Relaxed structures from a DFT study of Zr on Cd's site in CdS (F-43m)

They can include metastable forms and reference structures, such as a clean host or a free molecule. Learned potentials proposed many of the starting structures, and made any amorphous part.

A periodic cell (Cd26S27Zr, charge +2), relaxed in r2SCAN:
54
Lattice="-8.8163 0 8.8163 0 8.8163 8.8163 -8.8163 8.8163 0" pbc="T T T"
Cd -2.994 3 0.07
Cd -5.822 5.833 0.054
Cd -5.875 2.945 2.943
Cd -2.943 5.881 2.946
Cd -2.988 0.065 2.992
Cd -0.068 2.999 2.991
Cd -8.757 5.823 2.996
Cd -5.832 8.77 2.984
S -4.406 4.403 4.41
S -7.353 7.355 4.419
S -10.272 10.275 4.423
Cd -5.82 0.069 5.817
Cd -8.759 2.988 5.834
Cd -0.057 5.832 5.821
Cd -2.987 8.769 5.832
Cd -2.938 2.947 5.877
Cd -11.739 5.902 5.891
Cd -5.871 5.88 5.872
Cd -8.814 8.82 5.908
Cd -5.898 11.746 5.894
S -10.284 7.348 7.348
S -7.359 4.421 7.354
S -4.418 7.356 7.356
S -13.21 10.275 7.356
S -7.348 10.283 7.35
S -10.275 13.215 7.357
Cd -5.827 2.997 8.745
Cd -2.991 5.833 8.763
Cd -8.816 5.917 8.815
Cd -11.724 8.822 8.817
Cd -5.908 8.823 8.816
Cd -8.816 11.735 8.816
Zr -8.81 17.587 8.824
S -16.239 10.224 10.207
S -10.245 16.208 10.245
S -10.275 4.423 10.277
S -7.348 7.349 10.285
S -13.212 7.357 10.28
S -10.282 10.285 10.283
S -4.419 10.274 10.278
S -13.228 13.219 10.298
S -7.351 13.213 10.277
Cd -5.895 5.899 11.737
Cd -8.817 8.824 11.724
Cd -11.741 11.744 11.734
S -10.278 7.36 13.215
S -13.225 10.303 13.226
S -7.358 10.277 13.214
S -16.148 13.221 13.223
S -10.301 13.215 13.229
S -13.223 16.148 13.222
S -13.221 13.22 16.147
S -16.2 16.211 16.201
S -10.204 10.211 16.254

A periodic cell (Cd26S27Zr, charge +1, atomic moments summing to 0.7 μB), relaxed in r2SCAN:
54
Lattice="-8.8163 0 8.8163 0 8.8163 8.8163 -8.8163 8.8163 0" pbc="T T T"
Cd -2.967 2.98 0.022
Cd -5.842 5.853 0.021
Cd -5.886 2.952 2.939
Cd -2.975 0.042 2.972
Cd -0.032 2.978 2.955
Cd -8.803 5.856 2.967
Cd -5.847 8.804 2.97
S -4.408 4.406 4.408
S -7.357 7.354 4.4
S -10.273 10.284 4.406
Cd -5.844 0.041 5.836
Cd -0.021 5.859 5.844
Cd -2.978 8.803 5.84
Cd -2.933 2.949 5.874
Cd -8.798 2.974 5.856
Cd -11.748 5.9 5.883
Cd -5.881 5.888 5.866
Cd -8.813 8.827 5.89
Cd -5.89 11.764 5.888
S -7.355 4.417 7.341
S -10.286 7.352 7.345
S -4.414 7.353 7.342
S -13.221 10.287 7.345
S -7.346 10.289 7.348
S -10.276 13.229 7.346
Cd -5.862 2.975 8.785
Cd -8.819 5.9 8.813
Cd -2.978 5.852 8.788
Cd -11.746 8.828 8.813
Cd -5.888 8.827 8.814
Cd -8.816 11.758 8.814
Zr -8.816 17.601 8.816
S -16.178 10.252 10.248
S -10.286 4.42 10.285
S -13.223 7.356 10.285
S -7.349 7.352 10.283
S -10.286 10.29 10.282
S -4.415 10.289 10.284
S -13.237 13.223 10.29
S -7.356 13.231 10.284
S -10.303 16.181 10.263
Cd -5.89 5.897 11.739
Cd -8.821 8.828 11.739
Cd -11.753 11.764 11.732
Cd -11.76 5.892 11.76
S -10.28 7.356 13.228
S -13.227 10.314 13.222
S -7.361 10.286 13.225
S -16.155 13.222 13.216
S -10.302 13.219 13.226
S -13.226 16.156 13.22
S -13.219 13.225 16.146
S -10.277 10.249 16.203
S -16.15 16.18 16.18

A periodic cell (Cd63S64Zr, charge +2), relaxed in r2SCAN:
128
Lattice="-11.755 0 11.755 0 11.755 11.755 -11.755 11.755 0" pbc="T T T"
Cd -5.877 5.879 0.003
Cd -3.002 3.002 0.064
Cd -8.754 8.758 0.055
Cd -2.999 0.058 3.001
Cd -5.894 2.952 2.951
Cd -0.062 3.003 3
Cd -8.805 5.865 2.95
Cd -2.951 5.898 2.951
Cd -11.697 8.753 3.003
Cd -5.864 8.809 2.95
Cd -8.759 11.702 2.996
S -4.406 4.406 4.407
S -7.348 7.348 4.407
S -10.294 10.294 4.42
S -13.215 13.215 4.421
Cd -5.876 0.005 5.877
Cd -8.806 2.952 5.863
Cd -2.95 2.953 5.894
Cd -11.752 5.876 5.882
Cd -5.877 5.88 5.878
Cd -0.003 5.879 5.876
Cd -14.691 8.82 5.898
Cd -8.806 8.809 5.893
Cd -2.95 8.81 5.864
Cd -11.754 11.757 5.924
Cd -5.878 11.755 5.878
Cd -8.82 14.694 5.896
S -7.348 4.406 7.349
S -10.292 7.347 7.347
S -4.406 7.349 7.349
S -7.347 10.292 7.348
S -16.163 13.218 7.347
S -13.218 16.163 7.347
S -13.227 10.282 7.356
S -10.283 13.227 7.356
Cd -8.752 0.06 8.751
Cd -11.697 2.997 8.76
Cd -5.861 2.953 8.805
Cd -14.691 5.898 8.82
Cd -8.806 5.896 8.805
Cd -2.949 5.866 8.806
Cd -17.612 8.821 8.818
Cd -11.75 8.825 8.822
Cd -5.893 8.809 8.806
Cd -0.056 8.758 8.754
Cd -2.999 11.7 8.759
Cd -14.687 11.763 8.822
Cd -8.823 11.752 8.823
Cd -11.761 14.69 8.823
Cd -5.897 14.694 8.82
Cd -8.819 17.615 8.818
S -10.296 4.421 10.295
S -7.347 7.346 10.292
S -13.228 7.356 10.282
S -16.154 10.283 10.282
S -10.287 10.286 10.287
S -4.42 10.294 10.296
S -19.09 13.215 10.294
S -13.223 13.222 10.287
S -7.356 13.227 10.284
S -16.163 16.163 10.292
S -10.283 16.155 10.283
S -13.215 19.092 10.295
Cd -8.757 3.002 11.693
Cd -8.822 8.825 11.75
Cd -3 8.757 11.7
Cd -14.687 14.69 11.749
Cd -11.755 5.929 11.755
Cd -5.879 5.879 11.752
Cd -14.688 8.826 11.761
Cd -17.587 11.758 11.755
Cd -11.755 11.757 11.755
Cd -5.924 11.758 11.756
Cd -8.823 14.69 11.761
Cd -11.755 17.591 11.755
Zr -11.754 23.492 11.759
S -13.216 4.422 13.216
S -16.164 7.347 13.219
S -10.282 7.356 13.228
S -19.091 10.295 13.216
S -13.223 10.287 13.223
S -7.355 10.282 13.229
S -22.107 13.161 13.157
S -16.154 13.228 13.227
S -10.287 13.222 13.223
S -4.42 13.214 13.218
S -19.108 16.157 13.235
S -13.227 16.154 13.227
S -7.346 16.162 13.219
S -16.16 19.103 13.238
S -10.292 19.09 13.216
S -13.168 22.095 13.17
Cd -8.819 5.898 14.69
Cd -11.761 8.826 14.688
Cd -5.897 8.821 14.691
Cd -14.688 11.753 14.687
Cd -8.822 11.763 14.688
Cd -17.615 14.693 14.69
Cd -11.749 14.69 14.687
Cd -14.692 17.613 14.691
S -13.219 7.348 16.165
S -16.163 10.293 16.164
S -10.282 10.282 16.155
S -19.107 13.236 16.159
S -13.227 13.228 16.154
S -7.347 13.218 16.165
S -22.029 16.158 16.158
S -16.166 16.163 16.166
S -10.291 16.163 16.164
S -19.1 19.098 16.164
S -13.237 19.101 16.163
S -16.159 22.026 16.16
Cd -8.818 8.821 17.611
Cd -11.755 11.758 17.586
Cd -14.691 14.693 17.614
Cd -17.633 17.634 17.632
S -13.216 10.296 19.092
S -16.159 13.236 19.108
S -10.295 13.215 19.091
S -19.1 16.164 19.1
S -13.237 16.155 19.11
S -22.028 19.104 19.104
S -16.164 19.098 19.101
S -19.103 22.027 19.104
S -16.158 16.157 22.03
S -19.104 19.104 22.028
S -13.157 13.156 22.113
S -22.096 22.098 22.096

A periodic cell (Cd63S64Zr, charge +1, atomic moments summing to 0.6 μB), relaxed in r2SCAN:
128
Lattice="-11.755 0 11.755 0 11.755 11.755 -11.755 11.755 0" pbc="T T T"
Cd -2.977 2.977 0.03
Cd -5.876 5.877 0.007
Cd -8.77 8.773 0.029
Cd -8.815 5.873 2.947
Cd -2.942 5.886 2.949
Cd -5.866 8.81 2.949
Cd -2.977 0.026 2.975
Cd -5.891 2.949 2.95
Cd -0.021 2.961 2.958
Cd -11.741 8.793 2.962
Cd -8.784 11.732 2.97
S -4.406 4.405 4.409
S -7.348 7.345 4.409
S -10.297 10.289 4.406
S -13.215 13.217 4.407
Cd -5.877 0.006 5.877
Cd -8.815 2.945 5.874
Cd -2.94 2.945 5.881
Cd -11.757 5.877 5.879
Cd -5.877 5.878 5.878
Cd 0 5.877 5.875
Cd -14.694 8.821 5.887
Cd -8.816 8.812 5.879
Cd -2.94 8.812 5.875
Cd -11.756 11.756 5.9
Cd -5.879 11.751 5.876
Cd -8.82 14.692 5.886
S -7.348 4.405 7.347
S -10.292 7.346 7.345
S -4.406 7.345 7.347
S -7.353 10.286 7.343
S -16.159 13.221 7.343
S -13.218 16.16 7.344
S -13.227 10.284 7.351
S -10.286 13.223 7.351
Cd -8.778 0.025 8.779
Cd -5.865 2.948 8.805
Cd -11.738 2.959 8.797
Cd -14.694 5.889 8.819
Cd -8.815 5.884 8.807
Cd -2.94 5.872 8.807
Cd -17.619 8.818 8.816
Cd -11.753 8.821 8.819
Cd -5.891 8.807 8.804
Cd -0.016 8.792 8.792
Cd -2.974 11.73 8.784
Cd -14.692 11.76 8.818
Cd -8.82 11.753 8.82
Cd -11.759 14.691 8.82
Cd -5.893 14.695 8.818
Cd -8.818 17.622 8.819
S -10.296 4.41 10.287
S -7.352 7.342 10.285
S -13.227 7.351 10.284
S -16.16 10.284 10.284
S -10.287 10.284 10.287
S -4.422 10.284 10.283
S -19.09 13.222 10.282
S -13.224 13.222 10.286
S -7.352 13.223 10.286
S -16.159 16.163 10.285
S -10.285 16.157 10.285
S -13.216 19.097 10.286
Cd -8.781 2.974 11.725
Cd -5.882 5.875 11.747
Cd -2.987 8.771 11.724
Cd -14.691 14.692 11.75
Cd -11.756 5.902 11.755
Cd -14.693 8.822 11.758
Cd -8.819 8.82 11.751
Cd -17.614 11.757 11.753
Cd -11.756 11.756 11.754
Cd -5.897 11.756 11.756
Cd -8.82 14.692 11.759
Cd -11.755 17.613 11.754
Zr -11.754 23.49 11.756
S -13.216 4.411 13.224
S -16.16 7.344 13.225
S -10.284 7.35 13.226
S -19.089 10.286 13.227
S -13.224 10.284 13.223
S -7.351 10.283 13.226
S -22.048 13.186 13.174
S -16.159 13.223 13.223
S -10.287 13.221 13.224
S -4.421 13.222 13.228
S -19.101 16.16 13.23
S -13.226 16.157 13.224
S -7.351 16.164 13.225
S -16.172 19.094 13.232
S -10.294 19.098 13.223
S -13.233 22.063 13.18
Cd -8.818 5.887 14.689
Cd -11.758 8.821 14.69
Cd -5.892 8.817 14.693
Cd -14.692 11.753 14.688
Cd -8.819 11.759 14.691
Cd -17.621 14.694 14.689
Cd -11.753 14.691 14.689
Cd -14.695 17.621 14.689
S -13.219 7.346 16.166
S -16.158 10.286 16.167
S -10.284 10.283 16.159
S -19.103 13.23 16.16
S -13.225 13.223 16.158
S -7.351 13.221 16.168
S -22.036 16.153 16.154
S -16.164 16.162 16.165
S -10.291 16.16 16.166
S -19.105 19.097 16.165
S -13.233 19.104 16.157
S -16.166 22.031 16.163
Cd -8.818 8.82 17.621
Cd -11.755 11.755 17.609
Cd -14.694 14.691 17.621
Cd -17.634 17.634 17.631
S -13.214 10.289 19.104
S -16.165 13.23 19.104
S -10.295 13.216 19.103
S -19.104 16.162 19.098
S -13.232 16.152 19.111
S -22.034 19.105 19.107
S -16.162 19.098 19.098
S -19.099 22.032 19.101
S -16.166 16.162 22.034
S -19.095 19.096 22.031
S -13.22 13.185 22.094
S -22.033 22.064 22.084

A periodic cell (Cd26S27Zr, charge +2), relaxed in HSE06:
54
Lattice="-8.8163 0 8.8163 0 8.8163 8.8163 -8.8163 8.8163 0" pbc="T T T"
Cd -2.989 2.996 0.067
Cd -5.821 5.832 0.052
Cd -5.876 2.95 2.942
Cd -2.946 5.885 2.946
Cd -2.988 0.065 2.99
Cd -0.064 2.995 2.986
Cd -8.76 5.823 2.998
Cd -5.829 8.77 2.987
S -4.405 4.404 4.41
S -7.351 7.353 4.41
S -10.276 10.278 4.415
Cd -5.823 0.066 5.822
Cd -8.757 2.989 5.834
Cd -0.054 5.833 5.823
Cd -2.989 8.768 5.83
Cd -2.939 2.95 5.877
Cd -11.742 5.896 5.889
Cd -5.871 5.882 5.87
Cd -8.814 8.822 5.901
Cd -5.892 11.749 5.891
S -10.286 7.346 7.347
S -7.346 10.284 7.349
S -7.353 4.415 7.351
S -4.411 7.352 7.353
S -13.217 10.278 7.354
S -10.277 13.223 7.354
Cd -5.83 2.994 8.75
Cd -2.993 5.832 8.762
Cd -8.816 5.909 8.815
Cd -11.732 8.823 8.817
Cd -5.9 8.823 8.816
Cd -8.816 11.742 8.816
Zr -8.81 17.602 8.82
S -16.243 10.208 10.203
S -10.226 16.219 10.229
S -10.281 4.417 10.282
S -7.347 7.347 10.286
S -13.221 7.354 10.281
S -10.284 10.285 10.285
S -4.413 10.278 10.282
S -13.229 13.217 10.293
S -7.351 13.222 10.279
Cd -5.891 5.896 11.74
Cd -8.817 8.824 11.732
Cd -11.744 11.748 11.739
S -10.28 7.355 13.223
S -13.223 10.296 13.226
S -7.354 10.279 13.22
S -16.154 13.218 13.221
S -10.296 13.213 13.231
S -13.222 16.153 13.223
S -13.218 13.216 16.154
S -16.218 16.224 16.222
S -10.2 10.2 16.255

A periodic cell (Cd26S27Zr, charge +1, net moment 1 μB), relaxed in HSE06:
54
Lattice="-8.8163 0 8.8163 0 8.8163 8.8163 -8.8163 8.8163 0" pbc="T T T"
Cd -2.96 2.968 0.028
Cd -5.834 5.848 0.031
Cd -5.882 2.951 2.945
Cd -2.935 5.881 2.947
Cd -2.97 0.035 2.968
Cd -0.023 2.963 2.955
Cd -8.802 5.864 2.963
Cd -5.849 8.801 2.968
S -4.406 4.407 4.41
S -7.352 7.348 4.405
S -10.276 10.282 4.407
Cd -5.846 0.034 5.843
Cd -2.971 8.791 5.849
Cd -2.934 2.95 5.873
Cd -8.799 2.963 5.861
Cd -11.747 5.894 5.885
Cd -5.881 5.879 5.872
Cd -0.015 5.858 5.851
Cd -8.814 8.824 5.888
Cd -5.885 11.755 5.888
S -7.355 4.406 7.348
S -10.284 7.349 7.349
S -4.415 7.344 7.346
S -13.218 10.286 7.344
S -10.276 13.226 7.347
S -7.346 10.285 7.352
Cd -5.859 2.966 8.788
Cd -2.979 5.843 8.788
Cd -8.816 5.897 8.816
Cd -11.749 8.825 8.816
Cd -5.883 8.825 8.818
Cd -8.815 11.756 8.817
Zr -8.814 17.6 8.817
S -16.173 10.242 10.243
S -10.278 4.408 10.286
S -13.215 7.347 10.293
S -7.346 7.349 10.286
S -10.283 10.285 10.284
S -4.414 10.288 10.289
S -13.232 13.214 10.292
S -7.352 13.229 10.288
S -10.304 16.184 10.251
Cd -5.886 5.892 11.744
Cd -8.817 8.825 11.744
Cd -11.748 11.755 11.744
S -10.275 7.348 13.231
S -13.221 10.297 13.228
S -7.356 10.284 13.228
S -16.156 13.217 13.221
S -10.292 13.22 13.227
S -13.224 16.156 13.222
S -10.277 10.239 16.208
S -13.215 13.217 16.156
S -16.145 16.181 16.194

A periodic cell (Cd26S27Zr, charge +2), relaxed in DD-RSH-CAM:
54
Lattice="-8.8163 0 8.8163 0 8.8163 8.8163 -8.8163 8.8163 0" pbc="T T T"
Cd -2.99 2.996 0.067
Cd -5.821 5.83 0.055
Cd -5.875 2.949 2.942
Cd -2.945 5.884 2.945
Cd -2.99 0.065 2.992
Cd -0.064 2.996 2.988
Cd -8.759 5.824 2.998
Cd -5.829 8.768 2.987
S -4.406 4.405 4.41
S -7.353 7.354 4.414
S -10.276 10.277 4.417
Cd -5.821 0.066 5.82
Cd -8.756 2.99 5.832
Cd -0.056 5.831 5.821
Cd -2.989 8.766 5.83
Cd -2.939 2.949 5.876
Cd -11.741 5.896 5.89
Cd -5.872 5.882 5.871
Cd -8.815 8.822 5.903
Cd -5.893 11.748 5.892
S -10.285 7.347 7.347
S -7.347 10.284 7.349
S -7.354 4.417 7.353
S -4.414 7.354 7.355
S -13.215 10.277 7.354
S -10.276 13.22 7.355
Cd -5.829 2.995 8.75
Cd -2.994 5.83 8.76
Cd -8.817 5.911 8.815
Cd -11.729 8.823 8.816
Cd -5.903 8.823 8.816
Cd -8.816 11.739 8.816
Zr -8.811 17.601 8.821
S -16.24 10.213 10.206
S -10.229 16.218 10.232
S -10.279 4.419 10.28
S -7.347 7.347 10.286
S -13.218 7.355 10.28
S -10.284 10.285 10.284
S -4.416 10.277 10.28
S -13.227 13.218 10.296
S -7.352 13.219 10.278
Cd -5.892 5.897 11.739
Cd -8.817 8.824 11.729
Cd -11.742 11.747 11.739
S -10.279 7.356 13.22
S -13.224 10.298 13.226
S -7.355 10.278 13.217
S -16.151 13.219 13.222
S -10.298 13.215 13.23
S -13.222 16.149 13.223
S -13.219 13.218 16.152
S -16.215 16.221 16.219
S -10.203 10.205 16.251

A periodic cell (Cd26S27Zr, charge +1, net moment 1 μB), relaxed in DD-RSH-CAM:
54
Lattice="-8.8163 0 8.8163 0 8.8163 8.8163 -8.8163 8.8163 0" pbc="T T T"
Cd -2.958 2.967 0.027
Cd -5.835 5.849 0.031
Cd -5.882 2.95 2.944
Cd -2.935 5.882 2.946
Cd -2.967 0.033 2.966
Cd -0.02 2.959 2.951
Cd -8.805 5.867 2.96
Cd -5.852 8.803 2.966
S -4.406 4.407 4.41
S -7.352 7.348 4.404
S -10.276 10.282 4.406
Cd -5.848 0.032 5.845
Cd -2.934 2.949 5.874
Cd -8.802 2.959 5.864
Cd -11.747 5.893 5.884
Cd -5.881 5.879 5.872
Cd -0.011 5.861 5.854
Cd -8.814 8.823 5.888
Cd -2.968 8.794 5.851
Cd -5.884 11.754 5.887
S -7.356 4.405 7.347
S -10.285 7.349 7.349
S -4.414 7.345 7.346
S -13.219 10.286 7.345
S -10.276 13.228 7.346
S -7.346 10.285 7.352
Cd -5.86 2.964 8.789
Cd -2.978 5.844 8.789
Cd -8.816 5.896 8.816
Cd -11.749 8.825 8.816
Cd -5.883 8.824 8.818
Cd -8.815 11.756 8.817
Zr -8.814 17.601 8.817
S -16.176 10.238 10.235
S -10.301 16.188 10.243
S -10.277 4.407 10.287
S -13.217 7.348 10.293
S -7.346 7.349 10.286
S -10.283 10.286 10.284
S -4.413 10.288 10.289
S -13.232 13.214 10.292
S -7.353 13.231 10.289
Cd -5.886 5.89 11.745
Cd -8.818 8.825 11.745
Cd -11.748 11.754 11.746
S -10.275 7.349 13.232
S -13.221 10.296 13.228
S -7.356 10.284 13.229
S -16.157 13.217 13.22
S -10.291 13.22 13.228
S -13.224 16.156 13.222
S -10.275 10.236 16.215
S -13.215 13.217 16.156
S -16.148 16.186 16.202
